Relaxed structures: Cs3K2Cl5

Films of Cs3K2Cl5 with (110) faces were cut to different thicknesses. Each has the bulk's composition, and bare surfaces. Indices refer to the conventional cell of the ordered crystal (P4/mmm). The in-plane lattice was held at the bulk's, and all atoms relaxed.

The (110) surface of Cs3K2Cl5 (P4/mmm), 5.7 Å film, relaxed in PBE (Quantum ESPRESSO):
20
Lattice="20.39 0 0 0 5.7303 0 0 0 15.868" pbc="T T F"
Cs 2.105 2.865 6.442
Cs 10.195 2.865 6.422
Cs 18.285 2.865 6.442
Cl 0 0 6.495
Cl 4.238 0 6.576
Cl 8.069 0 6.576
Cl 12.321 0 6.576
Cl 16.152 0 6.576
K 6.153 2.865 6.786
K 14.237 2.865 6.786
K 6.153 0 9.082
K 14.237 0 9.082
Cl 4.238 2.865 9.292
Cl 8.069 2.865 9.292
Cl 12.321 2.865 9.292
Cl 16.152 2.865 9.292
Cs 2.105 0 9.426
Cs 10.195 0 9.446
Cs 18.285 0 9.426
Cl 0 2.865 9.372

The (110) surface of Cs3K2Cl5 (P4/mmm), 8.6 Å film, relaxed in PBE (Quantum ESPRESSO):
30
Lattice="20.39 0 0 0 5.7303 0 0 0 18.7359" pbc="T T F"
Cl 0 0 6.326
Cs 2.125 2.865 6.364
Cs 10.195 2.865 6.368
Cs 18.265 2.865 6.364
Cl 4.256 0 6.613
Cl 8.048 0 6.578
Cl 12.342 0 6.578
Cl 16.134 0 6.613
K 6.153 2.865 6.842
K 14.237 2.865 6.842
Cs 2.075 0 9.368
K 6.142 0 9.368
Cs 10.195 0 9.368
K 14.247 0 9.368
Cs 18.314 0 9.368
Cl 0 2.865 9.368
Cl 4.236 2.865 9.368
Cl 8.058 2.865 9.368
Cl 12.332 2.865 9.368
Cl 16.154 2.865 9.368
K 6.153 2.865 11.894
K 14.237 2.865 11.894
Cl 4.256 0 12.123
Cl 16.134 0 12.123
Cl 8.048 0 12.158
Cl 12.342 0 12.158
Cl 0 0 12.41
Cs 2.125 2.865 12.372
Cs 10.195 2.865 12.368
Cs 18.265 2.865 12.372

The (110) surface of Cs3K2Cl5 (P4/mmm), 11.5 Å film, relaxed in PBE (Quantum ESPRESSO):
40
Lattice="20.39 0 0 0 5.7303 0 0 0 21.6039" pbc="T T F"
Cl 0 0 6.262
Cs 2.133 2.865 6.309
Cs 18.257 2.865 6.309
Cs 10.195 2.865 6.376
Cl 4.264 0 6.612
Cl 8.055 0 6.601
Cl 12.335 0 6.601
Cl 16.125 0 6.612
K 6.152 2.865 6.882
K 14.238 2.865 6.882
Cl 0 2.865 9.228
Cs 2.088 0 9.308
Cs 10.195 0 9.348
Cs 18.302 0 9.308
K 6.143 0 9.411
K 14.246 0 9.411
Cl 4.245 2.865 9.398
Cl 8.037 2.865 9.389
Cl 12.353 2.865 9.389
Cl 16.145 2.865 9.398
Cl 4.245 0 12.206
Cl 8.037 0 12.215
Cl 12.353 0 12.215
Cl 16.145 0 12.206
K 6.143 2.865 12.193
K 14.246 2.865 12.193
Cs 2.088 2.865 12.295
Cs 10.195 2.865 12.255
Cs 18.302 2.865 12.295
Cl 0 0 12.376
K 6.152 0 14.722
K 14.238 0 14.722
Cl 4.264 2.865 14.991
Cl 8.055 2.865 15.003
Cl 12.335 2.865 15.003
Cl 16.125 2.865 14.991
Cs 10.195 0 15.227
Cs 2.133 0 15.295
Cs 18.257 0 15.295
Cl 0 2.865 15.341
